Relaxed structures: PbZnSe2

A second layer was laid on a sheet of PbZnSe2, in different stackings. The atoms and the in-plane lattice relaxed, and the threefold axis kept the layers from sliding.

A sheet of PbZnSe2, relaxed in rev-vdW-DF2 (VASP):
4
Lattice="4.0481 0 0 -2.024 3.5057 0 0 0 17.9746" pbc="T T F"
Se 2.024 1.169 6.616
Zn 0 2.337 7.119
Se 0 2.337 9.932
Pb 2.024 1.169 11.509

A sheet of PbZnSe2, relaxed in r2SCAN+rVV10 (VASP):
4
Lattice="4.0177 0 0 -2.0089 3.4794 0 0 0 17.9746" pbc="T T F"
Se 2.009 1.16 6.652
Zn 0 2.32 7.112
Se 0 2.32 9.927
Pb 2.009 1.16 11.485

A sheet of PbZnSe2, two layers, parallel, Se over Se, relaxed in rev-vdW-DF2 (VASP):
8
Lattice="4.0326 0 0 -2.0163 3.4923 0 0 0 25.7856" pbc="T T F"
Se 0 2.328 6.445
Zn 0 0 7.135
Se 0 0 9.795
Pb 0 2.328 11.397
Se 0 0 14.303
Zn 2.016 1.164 15.013
Se 2.016 1.164 17.653
Pb 0 0 19.258

A sheet of PbZnSe2, two layers, parallel, Se over Se, relaxed in r2SCAN+rVV10 (VASP):
8
Lattice="4.0002 0 0 -2.0001 3.4643 0 0 0 25.7856" pbc="T T F"
Se 0 2.31 6.452
Zn 0 0 7.105
Se 0 0 9.768
Pb 0 2.31 11.356
Se 0 0 14.364
Zn 2 1.155 15.028
Se 2 1.155 17.669
Pb 0 0 19.259

A sheet of PbZnSe2, two layers, parallel, Se over a hollow, relaxed in rev-vdW-DF2 (VASP):
8
Lattice="4.0381 0 0 -2.019 3.4971 0 0 0 25.7856" pbc="T T F"
Se 0 2.331 6.447
Zn 0 0 7.126
Se 0 0 9.78
Pb 0 2.331 11.373
Se 2.019 1.166 14.311
Zn 0 2.331 15.029
Se 0 2.331 17.665
Pb 2.019 1.166 19.27

A sheet of PbZnSe2, two layers, turned 180°, Se over Se, relaxed in rev-vdW-DF2 (VASP):
8
Lattice="4.0279 0 0 -2.014 3.4883 0 0 0 25.7856" pbc="T T F"
Se 0 2.326 6.377
Zn 0 0 7.073
Se 0 0 9.734
Pb 0 2.326 11.338
Se 0 0 14.361
Zn 0 2.326 15.071
Se 0 2.326 17.72
Pb 0 0 19.326

A sheet of PbZnSe2, two layers, turned 180°, Se over Se, relaxed in r2SCAN+rVV10 (VASP):
8
Lattice="3.9968 0 0 -1.9984 3.4613 0 0 0 25.7856" pbc="T T F"
Se 0 2.308 6.39
Zn 0 0 7.046
Se 0 0 9.714
Pb 0 2.308 11.303
Se 0 0 14.419
Zn 0 2.308 15.082
Se 0 2.308 17.729
Pb 0 0 19.319

A sheet of PbZnSe2, two layers, turned 180°, Se over a hollow, relaxed in rev-vdW-DF2 (VASP):
8
Lattice="4.0469 0 0 -2.0234 3.5047 0 0 0 25.7856" pbc="T T F"
Se 0 2.336 6.547
Zn 0 0 7.209
Se 0 0 9.867
Pb 0 2.336 11.452
Se 2.023 1.168 14.232
Zn 0 0 14.95
Se 0 0 17.571
Pb 2.023 1.168 19.173
